Relaxed structures: TiCoPtAl

One point defect at a time was put into TiCoPtAl: Ti-on-Al antisite; Pt vacancy. The perfect cell has 32 atoms. Its lattice was held, and the atoms relaxed.

A neutral Ti-on-Al antisite in TiCoPtAl (I-4m2), 32-atom cell, spin-polarized, relaxed in r2SCAN:
{"group": "I-4m2", "cell": {"a": 7.856, "c": 14.061}, "sites": [["Al", "2a", 0, 0, 0], ["Al", "4f", 0, 0.5, 0.5007], ["Al", "8h", 0.2497, 0.2503, 0.25], ["Co", "8i", 0, 0.2484, 0.6266], ["Co", "8i", 0, 0.2501, 0.1279], ["Pt", "8i", 0, 0.2485, 0.8729], ["Pt", "8i", 0, 0.2519, 0.3732], ["Ti", "2b", 0, 0, 0.5], ["Ti", "2c", 0, 0.5, 0.25], ["Ti", "2d", 0, 0.5, 0.75], ["Ti", "4e", 0, 0, 0.2507], ["Ti", "8g", 0.248, 0.248, 0]]}

A neutral Ti-on-Al antisite in TiCoPtAl (I-4m2), 32-atom cell, spin-polarized, relaxed in PBEsol:
{"group": "I-4m2", "cell": {"a": 7.812, "c": 14.045}, "sites": [["Al", "2a", 0, 0, 0], ["Al", "4f", 0, 0.5, 0.0009], ["Al", "8h", 0.2493, 0.2507, 0.75], ["Co", "8i", 0, 0.2476, 0.6281], ["Co", "8i", 0, 0.2503, 0.1282], ["Pt", "8i", 0, 0.2499, 0.372], ["Pt", "8i", 0, 0.2505, 0.875], ["Ti", "2b", 0, 0, 0.5], ["Ti", "2c", 0, 0.5, 0.25], ["Ti", "2d", 0, 0.5, 0.75], ["Ti", "4e", 0, 0, 0.2484], ["Ti", "8g", 0.2488, 0.2488, 0.5]]}

A neutral Pt vacancy in TiCoPtAl (I-4m2), 32-atom cell, relaxed in r2SCAN:
{"group": "I-4m2", "cell": {"a": 7.856, "c": 14.061}, "sites": [["Al", "8i", 0, 0.2511, 0.1226], ["Al", "8i", 0, 0.2568, 0.6276], ["Co", "2c", 0, 0.5, 0.25], ["Co", "2d", 0, 0.5, 0.75], ["Co", "4e", 0, 0, 0.2395], ["Co", "8g", 0.2456, 0.2456, 0.5], ["Pt", "2b", 0, 0, 0.5], ["Pt", "4f", 0, 0.5, 0.0024], ["Pt", "8h", 0.2479, 0.2521, 0.75], ["Ti", "8i", 0, 0.2356, 0.8891], ["Ti", "8i", 0, 0.2439, 0.373]]}

A neutral Pt vacancy in TiCoPtAl (I-4m2), 32-atom cell, relaxed in PBEsol:
{"group": "I-4m2", "cell": {"a": 7.812, "c": 14.045}, "sites": [["Al", "8i", 0, 0.2439, 0.8774], ["Al", "8i", 0, 0.2502, 0.3719], ["Co", "2a", 0, 0, 0], ["Co", "2b", 0, 0, 0.5], ["Co", "4f", 0, 0.5, 0.0103], ["Co", "8h", 0.2452, 0.2548, 0.75], ["Pt", "2d", 0, 0.5, 0.75], ["Pt", "4e", 0, 0, 0.2525], ["Pt", "8g", 0.2479, 0.2479, 0], ["Ti", "8i", 0, 0.2554, 0.6229], ["Ti", "8i", 0, 0.2632, 0.1383]]}
